Relaxed structures: Ru3Ga4

The amount of Ag in strained Ru3Ga4 was varied, by putting it in place of one Ru atom (8-fold site) in cells of 35 and 14 atoms. In each cell the atoms and the lattice normal to the strained plane relaxed.

Ru3Ga4 (C2/m), under -0.5% of biaxial strain in the (100) plane, relaxed in PBEsol:
{"group": "C2/m", "cell": {"a": 11.716, "b": 4.047, "c": 5.072, "beta": 110.19}, "sites": [["Ga", "4i", 0.0593, 0.5, 0.3125], ["Ga", "4i", 0.1749, 0, 0.8125], ["Ru", "2a", 0, 0, 0], ["Ru", "4i", 0.213, 0, 0.3426]]}

Ag substituting for Ru (8-fold site) in Ru3Ga4 (C2/m), under -0.5% of biaxial strain in the (100) plane, 6.67% Ag, relaxed in PBEsol:
{"group": "P-1", "cell": {"a": 8.469, "b": 8.811, "c": 9.19, "alpha": 105.33, "beta": 114.66, "gamma": 99.16}, "sites": [["Ag", "1a", 0, 0, 0], ["Ga", "2i", 0.082, 0.7274, 0.9454], ["Ga", "2i", 0.0912, 0.3716, 0.8131], ["Ga", "2i", 0.1123, 0.6588, 0.6574], ["Ga", "2i", 0.1265, 0.0583, 0.789], ["Ga", "2i", 0.292, 0.1316, 0.5449], ["Ga", "2i", 0.2941, 0.7653, 0.4187], ["Ga", "2i", 0.3035, 0.4286, 0.3826], ["Ga", "2i", 0.324, 0.0806, 0.261], ["Ga", "2i", 0.4931, 0.8291, 0.9825], ["Ga", "2i", 0.4943, 0.555, 0.1568], ["Ru", "2i", 0.0372, 0.8642, 0.485], ["Ru", "2i", 0.1618, 0.5395, 0.1243], ["Ru", "2i", 0.1952, 0.3922, 0.5953], ["Ru", "2i", 0.2525, 0.2797, 0.0792], ["Ru", "2i", 0.3615, 0.9313, 0.7223], ["Ru", "2i", 0.3945, 0.8094, 0.2024], ["Ru", "2i", 0.4321, 0.6563, 0.6776]]}

Ag substituting for Ru (8-fold site) in Ru3Ga4 (C2/m), under -0.5% of biaxial strain in the (100) plane, 16.7% Ag, relaxed in PBEsol:
14
Lattice="-2.0329 -1.9583 -5.6939 -4.0471 5.0719 -0.0507 4.0466 5.0718 -0.0381" pbc="T T T"
Ga -4.003 1.669 -4.955
Ga -0.068 1.684 -4.986
Ga -1.958 4.734 -3.79
Ga 1.959 4.671 -3.504
Ru -2.027 2.199 -3.336
Ru -2.037 7.248 -3.288
Ru 0.004 0.938 -2.494
Ru -0.006 5.986 -2.447
Ga -3.992 3.514 -2.279
Ga -0.075 3.451 -1.993
Ga -1.965 6.502 -0.797
Ga 1.97 6.516 -0.828
Ag 0 0 0
Ru 0 5.072 -0.044
